Magnetic moments of CuCo5O8 (R-3m)

The starting structure is Materials Project mp-761404.

VASP relaxed the atoms and the lattice in PBE+U, with PBE PAW potentials (O, Co, Cu), a 520 eV cutoff, Gaussian smearing of 0.05 eV, U = 3.32 eV on Co d and 5×5×5 k-points along the computed cell's own vectors. r2SCAN was run once at that geometry, with no U, from the same starting spins. The spins are collinear and spin–orbit coupling is left out, so no moment has an orbital part. An atom's moment is the part within a sphere round it, so the atoms' moments needn't add up to the cell's. In a test, such moments on V to Ni lay typically 0.2 to 0.4 μB from measured ordered moments. In a test, a search of spin orders like the one below ended with antiparallel spins for three in four known antiferromagnets, and with parallel ones for seven in eight ferromagnets.

Computing times, on virtual CPUs of a shared server
Method | k-points | Work | Runs | Total CPU time
PBE+U (VASP) | 5×5×5 | 1 cell of 28 atoms, relaxed | 40 | 24 h
r2SCAN (VASP) | 5×5×5 | 1 cell of 28 atoms, fixed geometry | 1 | 1.9 h
A total includes any relaxation, mostly from another method's geometry, and further runs for band edges, spin states, other properties or references, whose cells and meshes can differ.

The PBE+U formation energy is against the pure elements, each relaxed by the same method but with no U on Co. It includes the fitted corrections of Wang et al. (2021) that the Materials Project uses: −0.687 eV for each O and −1.638 eV for each Co. In a test on known compounds, such values lay typically 0.05 eV per atom from measured enthalpies, and over 0.18 in one case of ten. It doesn't show whether the crystal is stable against other compounds.

The crystal is trigonal (R-3m). Its 28-atom cell in JSON:
{"lattice_angstrom": [[2.8837, -4.9947, 0.0], [2.8837, 4.9947, 0.0], [-2.8837, -1.6649, 9.5278]], "species": ["O", "O", "O", "O", "O", "O", "O", "O", "O", "O", "O", "O", "O", "O", "O", "O", "Co", "Co", "Co", "Co", "Co", "Co", "Co", "Co", "Co", "Co", "Cu", "Cu"], "fractional": [[0.1315, 0.2631, 0.3946], [0.3685, 0.7369, 0.1054], [0.9006, 0.2566, 0.6125], [0.1441, 0.7434, 0.8875], [0.5994, 0.7434, 0.8875], [0.1441, 0.2882, 0.8875], [0.3559, 0.7118, 0.6125], [0.3559, 0.2566, 0.6125], [0.6315, 0.2631, 0.8946], [0.8685, 0.7369, 0.6054], [0.4006, 0.2566, 0.1125], [0.6441, 0.7434, 0.3875], [0.0994, 0.7434, 0.3875], [0.6441, 0.2882, 0.3875], [0.8559, 0.7118, 0.1125], [0.8559, 0.2566, 0.1125], [0.4379, 0.8758, 0.3138], [0.0621, 0.1242, 0.1862], [0.0, 0.5, 0.5], [0.0, 0.0, 0.5], [0.5, 0.5, 0.5], [0.9379, 0.8758, 0.8138], [0.5621, 0.1242, 0.6862], [0.5, 0.5, 0.0], [0.5, 0.0, 0.0], [0.0, 0.5, 0.0], [0.25, 0.5, 0.75], [0.75, 0.5, 0.25]]}

Spin moments in μB, in the same order of atoms:
PBE+U: 0.03 0.03 0.10 0.10 0.10 0.10 0.10 0.10 −0.03 −0.03 −0.10 −0.10 −0.10 −0.10 −0.10 −0.10 2.60 2.60 0.00 0.00 0.00 −2.60 −2.60 0.00 0.00 0.00 0.78 −0.78
r2SCAN: 0.04 0.04 0.08 0.08 0.08 0.08 0.08 0.08 −0.04 −0.04 −0.08 −0.08 −0.08 −0.08 −0.08 −0.08 2.51 2.51 0.00 0.00 0.00 −2.51 −2.51 0.00 0.00 0.00 0.82 −0.82

Property | Method and value
Net spin moment of the 28-atom cell | PBE+U gives 0.00 μB, r2SCAN gives 0.00 μB
Formation energy | PBE+U gives −1.292 eV/atom
Volume | PBE+U gives 9.80 Å³ per atom

In PBE+U the state given has antiparallel spins that cancel, and a gap at the computed k-points. Its spins started with sizes of 0.6 μB on some of the Co. The cell was doubled to hold this order. The crystal was first relaxed from a start with parallel spins, and two other patterns of signs were then tried at that geometry. The lower lay 55 meV per atom of Co below the first state, so it was relaxed in its turn and is the one given. The first had parallel spins, with a net moment of 12.42 μB for this cell. An order that wasn't tried may lie lower. The relaxation kept the symmetry of the atoms and their starting spins. Any distortions of under 0.02 Å were then averaged out.